Relaxed structures: Te

In pure Te, a fraction x of the Te atoms was replaced by Se. Every composition used one cell of 6 atoms, and the atoms and the lattice relaxed.

Te (C2), relaxed in PBE (GPAW):
{"group": "C2", "cell": {"a": 7.763, "b": 4.482, "c": 5.954, "beta": 90.05}, "sites": [["Te", "2b", 0, 0.7297, 0.5], ["Te", "4c", 0.1351, 0.1352, 0.8336]]}

Te2Se (P1), relaxed in PBE (GPAW):
6
Lattice="4.3634 0.0617 -0.0386 -2.1784 3.8309 5.7034 -2.2862 -3.8424 5.6705" pbc="T T T"
Te 1.15 -0.028 1.85
Te -0.65 1.009 3.819
Se -0.601 -0.931 5.666
Se 1.634 2.936 5.663
Te 1.099 -0.002 7.517
Te -0.701 1.034 9.487

TeSe2 (C2), relaxed in PBE (GPAW) (doubtful):
{"group": "C2", "cell": {"a": 7.706, "b": 4.27, "c": 5.381, "beta": 91.73}, "sites": [["Se", "4c", 0.1162, 0.8705, 0.1627], ["Te", "2b", 0, 0.259, 0.5]]}

TeSe5 (C2), relaxed in PBE (GPAW) (doubtful):
{"group": "C2", "cell": {"a": 12.952, "b": 4.332, "c": 7.836, "beta": 126.51}, "sites": [["Se", "2a", 0, 0.3803, 0], ["Se", "4c", 0.1623, 0.0482, 0.2795], ["Se", "4c", 0.1741, 0.5436, 0.7811], ["Te", "2b", 0, 0.9359, 0.5]]}

Se (C2), relaxed in PBE (GPAW) (doubtful):
{"group": "C2", "cell": {"a": 7.714, "b": 4.45, "c": 5.056, "beta": 90.01}, "sites": [["Se", "2b", 0, 0.2228, 0.5], ["Se", "4c", 0.1114, 0.8886, 0.1666]]}
